Relaxed structures: Ba2Cu3AgO4

Hydrostatic pressure was applied to Ba2Cu3AgO4. The atoms and the lattice relaxed at each pressure.

Ba2Cu3AgO4 (C2/m), relaxed in r2SCAN+rVV10:
{"group": "C2/m", "cell": {"a": 11.54, "b": 5.631, "c": 5.804, "beta": 117.79}, "sites": [["Ag", "2c", 0, 0, 0.5], ["Ba", "4i", 0.123, 0.5, 0.8764], ["Cu", "2a", 0, 0, 0], ["Cu", "4f", 0.25, 0.25, 0.5], ["O", "4i", 0.1264, 0, 0.9001], ["O", "4i", 0.1359, 0.5, 0.3954]]}

Ba2Cu3AgO4 (C2/m), at 1.5 GPa, relaxed in HSE06:
{"group": "C2/m", "cell": {"a": 11.552, "b": 5.651, "c": 5.839, "beta": 118.08}, "sites": [["Ag", "2c", 0, 0, 0.5], ["Ba", "4i", 0.1233, 0.5, 0.8754], ["Cu", "2a", 0, 0, 0], ["Cu", "4f", 0.25, 0.25, 0.5], ["O", "4i", 0.1261, 0, 0.8982], ["O", "4i", 0.1352, 0.5, 0.396]]}

Ba2Cu3AgO4 (C2/m), at 1.5 GPa, relaxed in PBEsol:
{"group": "C2/m", "cell": {"a": 11.457, "b": 5.582, "c": 5.73, "beta": 117.99}, "sites": [["Ag", "2c", 0, 0, 0.5], ["Ba", "4i", 0.1227, 0.5, 0.8768], ["Cu", "2a", 0, 0, 0], ["Cu", "4f", 0.25, 0.25, 0.5], ["O", "4i", 0.1276, 0, 0.901], ["O", "4i", 0.1344, 0.5, 0.3926]]}

Ba2Cu3AgO4 (C2/m), at 1.5 GPa, relaxed in r2SCAN:
{"group": "C2/m", "cell": {"a": 11.535, "b": 5.626, "c": 5.799, "beta": 117.77}, "sites": [["Ag", "2c", 0, 0, 0.5], ["Ba", "4i", 0.123, 0.5, 0.8765], ["Cu", "2a", 0, 0, 0], ["Cu", "4f", 0.25, 0.25, 0.5], ["O", "4i", 0.1266, 0, 0.9003], ["O", "4i", 0.1358, 0.5, 0.3953]]}

Ba2Cu3AgO4 (C2/m), at 1.5 GPa, relaxed in r2SCAN+rVV10:
{"group": "C2/m", "cell": {"a": 11.517, "b": 5.584, "c": 5.739, "beta": 117.63}, "sites": [["Ag", "2c", 0, 0, 0.5], ["Ba", "4i", 0.1229, 0.5, 0.8775], ["Cu", "2a", 0, 0, 0], ["Cu", "4f", 0.25, 0.25, 0.5], ["O", "4i", 0.1277, 0, 0.9025], ["O", "4i", 0.1349, 0.5, 0.3945]]}

Ba2Cu3AgO4 (C2/m), at 3 GPa, relaxed in HSE06:
{"group": "C2/m", "cell": {"a": 11.529, "b": 5.603, "c": 5.767, "beta": 117.88}, "sites": [["Ag", "2c", 0, 0, 0.5], ["Ba", "4i", 0.1232, 0.5, 0.8767], ["Cu", "2a", 0, 0, 0], ["Cu", "4f", 0.25, 0.25, 0.5], ["O", "4i", 0.1274, 0, 0.9004], ["O", "4i", 0.1342, 0.5, 0.394]]}

Ba2Cu3AgO4 (C2/m), at 3 GPa, relaxed in PBEsol:
{"group": "C2/m", "cell": {"a": 11.433, "b": 5.537, "c": 5.67, "beta": 117.84}, "sites": [["Ag", "2c", 0, 0, 0.5], ["Ba", "4i", 0.1226, 0.5, 0.8777], ["Cu", "2a", 0, 0, 0], ["Cu", "4f", 0.25, 0.25, 0.5], ["O", "4i", 0.1288, 0, 0.9032], ["O", "4i", 0.1334, 0.5, 0.3926]]}

Ba2Cu3AgO4 (C2/m), at 3 GPa, relaxed in r2SCAN:
{"group": "C2/m", "cell": {"a": 11.511, "b": 5.581, "c": 5.736, "beta": 117.62}, "sites": [["Ag", "2c", 0, 0, 0.5], ["Ba", "4i", 0.1229, 0.5, 0.8775], ["Cu", "2a", 0, 0, 0], ["Cu", "4f", 0.25, 0.25, 0.5], ["O", "4i", 0.1278, 0, 0.9025], ["O", "4i", 0.1348, 0.5, 0.3945]]}

Ba2Cu3AgO4 (C2/m), at 3 GPa, relaxed in r2SCAN+rVV10:
{"group": "C2/m", "cell": {"a": 11.493, "b": 5.542, "c": 5.681, "beta": 117.5}, "sites": [["Ag", "2c", 0, 0, 0.5], ["Ba", "4i", 0.1227, 0.5, 0.8783], ["Cu", "2a", 0, 0, 0], ["Cu", "4f", 0.25, 0.25, 0.5], ["O", "4i", 0.1289, 0, 0.9046], ["O", "4i", 0.134, 0.5, 0.3943]]}

Ba2Cu3AgO4 (C2/m), at 4.5 GPa, relaxed in HSE06:
{"group": "C2/m", "cell": {"a": 11.503, "b": 5.558, "c": 5.706, "beta": 117.69}, "sites": [["Ag", "2c", 0, 0, 0.5], ["Ba", "4i", 0.1231, 0.5, 0.8776], ["Cu", "2a", 0, 0, 0], ["Cu", "4f", 0.25, 0.25, 0.5], ["O", "4i", 0.1285, 0, 0.9023], ["O", "4i", 0.1332, 0.5, 0.3929]]}

Ba2Cu3AgO4 (C2/m), at 4.5 GPa, relaxed in PBEsol:
{"group": "C2/m", "cell": {"a": 11.414, "b": 5.496, "c": 5.615, "beta": 117.74}, "sites": [["Ag", "2c", 0, 0, 0.5], ["Ba", "4i", 0.1225, 0.5, 0.8787], ["Cu", "2a", 0, 0, 0], ["Cu", "4f", 0.25, 0.25, 0.5], ["O", "4i", 0.13, 0, 0.9054], ["O", "4i", 0.1325, 0.5, 0.3927]]}

Ba2Cu3AgO4 (C2/m), at 4.5 GPa, relaxed in r2SCAN:
{"group": "C2/m", "cell": {"a": 11.488, "b": 5.54, "c": 5.68, "beta": 117.49}, "sites": [["Ag", "2c", 0, 0, 0.5], ["Ba", "4i", 0.1228, 0.5, 0.8783], ["Cu", "2a", 0, 0, 0], ["Cu", "4f", 0.25, 0.25, 0.5], ["O", "4i", 0.1289, 0, 0.9046], ["O", "4i", 0.1339, 0.5, 0.3942]]}

Ba2Cu3AgO4 (C2/m), at 4.5 GPa, relaxed in r2SCAN+rVV10:
{"group": "C2/m", "cell": {"a": 11.469, "b": 5.503, "c": 5.63, "beta": 117.4}, "sites": [["Ag", "2c", 0, 0, 0.5], ["Ba", "4i", 0.1226, 0.5, 0.8791], ["Cu", "2a", 0, 0, 0], ["Cu", "4f", 0.25, 0.25, 0.5], ["O", "4i", 0.13, 0, 0.9065], ["O", "4i", 0.1331, 0.5, 0.3943]]}
